Tetragonal CaZrCo2 from first principles

CaZrCo2 was derived from CaZrIr2 (P4/mmm) by replacing Ir by Co.

Structure relaxed by r2SCAN in our DFT code. Also run on that structure: PBEsol+SOC (VASP). Relaxed separately: the hybrid HSE06 (our DFT code) and PBEsol (our DFT code).

Computing times, on virtual CPUs of a shared Intel Xeon server
Method | k-points | One run
r2SCAN (our DFT code) | 11×11×5 | 87 s on 2 CPUs
PBEsol (our DFT code) | 11×11×5 | 96 s on 1 CPU
PBEsol+SOC (VASP) | 11×11×5 | not given
rSCAN (Quantum ESPRESSO) | 11×11×5 | not given
HLE17 (VASP) | 11×11×5 | not given
HSE06 (our DFT code) | 9×9×4 | 2.7 min on 4 CPUs
HSE12 (our DFT code) | 9×9×4 | 3.6 min on 4 CPUs
RPA@PBEsol (VASP) | n/a | not given
PBEsol+DMFT (w2dynamics) | 14×14×8 | not given
One run is the wall time to compute the 4-atom cell from scratch, at fixed geometry with those k-points, plus any analysis of its bands, orbitals and charges, which differs between methods. The RPA's time for a cell covers about twenty starts of its program, on the primitive cell and several k-meshes, which count as one run. DMFT's k-points and times are for primitive cells, which can have fewer atoms, and one run covers its bands and all the iterations of its loop.

r2SCAN tends to overstate a metal's moments. The Fermi velocity is from interpolated bands, which at times puts it 10 to 20% too low. HSE06 tends to make a metal's bands too wide and its moments too large, so a GGA is often nearer to measurement. The density of states is a broadened average over interpolated bands, and can be 20% or more from the value at the Fermi level itself. The spins were started parallel, and another order may lie lower.

Property | r2SCAN | HSE06 | PBEsol | PBEsol+SOC
Formation energy (eV/atom) | 0.006 | n/a | −0.030 | n/a
Spin moment per atom (μB) | 0.27 | 0.51 | 0.09 | 0.14
Volume per atom (Å³) | 18.04 | n/a | 16.82 | n/a
Density of states at E_F (states/eV per atom) | 0.62 | 0.63 | 0.62 | 0.67
Highest phonon at Γ (cm⁻¹) | 230 | n/a | n/a | n/a
Mean Fermi velocity (10⁵ m/s) | 3.9 | n/a | 2.7 | n/a

It has no band gap in r2SCAN. It has none in HSE06 or HSE12 either. Dynamical mean-field theory (PBEsol+DMFT in w2dynamics; U = 7.3 eV and J = 0.88 eV on Co d) describes the paramagnet at 600 K. Such results depend on U and J. The paramagnet is a Fermi liquid. It has a mass enhancement of 1.7 and no large unscreened d moment.

At 0 K, r2SCAN finds no imaginary vibration at the zone centre. The RPA's numerical error is about 5 meV per atom in a crystal with a clear gap and 15 in one without (40 in a magnetic metal), or at times three times that, so it doesn't resolve smaller differences. Its formation energies count from magnetic elements whose own energies can be 0.1 to 0.2 eV per atom off. In RPA@PBEsol (VASP), at the r2SCAN geometry and so with some strain energy, this crystal's formation energy from the elements is 0.053 eV/atom.

The crystal is tetragonal, P4/mmm (No. 123), with a = 3.255 Å, c = 6.812 Å. Its sites are Ca 1a (0, 0, 0); Zr 1b (0, 0, 1/2); Co 2h (1/2, 1/2, 0.294).